Computed properties of Ga5N4Sb (I-4m2)

This crystal was modelled from Ga5P4Sb (I-4m2; itself made from GaP by substitution) by replacing P by N.

How was it computed?
The geometry is from PBEsol (VASP, 520 eV cutoff) under symmetry constraints. Values from the machine-learned potential PET-OMAD-S follow a separate relaxation.

Computing times, on virtual CPUs of a shared server
Method | k-points | One run
PBEsol (VASP) | 10×10×10 | 5.4 min on 2 CPUs
PET-OMAD-S | n/a | under 1 s on 1 CPU
One run is the wall time to compute the 10-atom cell from scratch, at fixed geometry with those k-points, plus any analysis of its bands, orbitals and charges, which differs between methods.

An atom moved by 0.9 Å as the cell relaxed, so its bonds may not be those that it was built with. The cell's proportions changed by 28% as it relaxed. A machine-learned potential finds that this structure, once disturbed, distorts and gains at least 40 meV per atom. The density of states is a broadened average over interpolated bands, and can be 20% or more from the value at the Fermi level itself.

What does the calculation predict?
Formation energy (eV/atom): PBEsol gives −0.328, PET-OMAD-S gives −0.333
Volume per atom (Å³): PBEsol gives 14.30, PET-OMAD-S gives 14.30
Density of states at E_F (states/eV per atom): PBEsol gives 0.25

It has no band gap in PBEsol, and the states at the Fermi level are mainly Ga p, N p and Ga s. The tight-binding model GFN1-xTB disagrees on the volume per atom, giving 15.42 Å³.

What is known of its stability?
At 0 K, PET-OMAD-S finds almost no stiffness against one strain.

Where are the atoms?
The crystal is tetragonal (I-4m2). Its primitive cell in JSON:
{"lattice_angstrom": [[0.0, -3.1605, 0.0], [-3.1605, 0.0, 0.0], [1.5803, -1.5803, -14.3115]], "species": ["N", "N", "N", "N", "Ga", "Ga", "Ga", "Ga", "Ga", "Sb"], "fractional": [[0.3814, 0.1186, 0.2371], [0.1186, 0.3814, 0.7629], [0.5395, 0.9605, 0.921], [0.9605, 0.5395, 0.079], [0.0, 0.0, 0.0], [0.4209, 0.5791, 0.1581], [0.8403, 0.1597, 0.3195], [0.1597, 0.8403, 0.6805], [0.5791, 0.4209, 0.8419], [0.75, 0.75, 0.5]]}